IrPtNi4Al6 (I4mm)

IrPtNi4Al6 was built from IrCoNi4Al6 (I4mm; itself made from NiAl by substitution) by replacing Co by Pt.

The geometry is from r2SCAN (our DFT code, 500 eV cutoff) under symmetry constraints. Values from the hybrid HSE06 (our DFT code), PBEsol (our DFT code) and the machine-learned potential PET-OMat-S follow a separate relaxation.

Computing times, on virtual CPUs of a shared Intel Xeon server
Method | k-points | One run
r2SCAN (our DFT code) | 8×8×8 | 2.2 min on 1 CPU
PBEsol (our DFT code) | 8×8×8 | 1.7 min on 1 CPU
MS2 (VASP) | 8×8×8 | not given
OFR2 (VASP) | 8×8×8 | not given
HSE06 (our DFT code) | 8×8×8 | 2 min on 12 CPUs
HSEsol (our DFT code) | 8×8×8 | 2.1 min on 12 CPUs
PET-OMat-S | n/a | under 1 s on 1 CPU
One run is the wall time to compute the 12-atom cell from scratch, at fixed geometry with those k-points, plus any analysis of its bands, orbitals and charges, which differs between methods.

The properties listed below are for a state with no moment on Ni. HSE06 tends to make a metal's bands too wide and its moments too large, so a GGA is often nearer to measurement. The density of states is a broadened average over interpolated bands, and can be 20% or more from the value at the Fermi level itself.

Formation energy (eV/atom): r2SCAN gives −0.776, HSE06 gives −0.845, PBEsol gives −0.746, PET-OMat-S gives −0.736
Volume per atom (Å³): r2SCAN gives 12.56, HSE06 gives 12.55, PBEsol gives 12.53, PET-OMat-S gives 12.87
Bulk modulus (GPa): r2SCAN gives 191, PBEsol gives 188, PET-OMat-S gives 172
Density of states within 0.4 eV of E_F (states/eV per atom): r2SCAN gives 0.41, HSE06 gives 0.28, PBEsol gives 0.43
Shear modulus (GPa): r2SCAN gives 67, PBEsol gives 64, PET-OMat-S gives 53
Debye temperature from elasticity (K): r2SCAN gives 400, PBEsol gives 390, PET-OMat-S gives 357

It has no band gap in r2SCAN. It has none in HSE06 or HSEsol either.

At 0 K, PBEsol finds no imaginary vibration at the zone centre.

Tetragonal, I4mm (No. 107), with a = 4.109 Å, c = 17.852 Å
Al 4b (0, 1/2, 0.4113), 4b (0, 1/2, 0.2541), 4b (0, 1/2, 0.0850)
Pt 2a (0, 0, 0.4992)
Ni 2a (0, 0, 0.9964), 2a (0, 0, 0.3332), 2a (0, 0, 0.1689), 2a (0, 0, 0.8322)
Ir 2a (0, 0, 0.6694)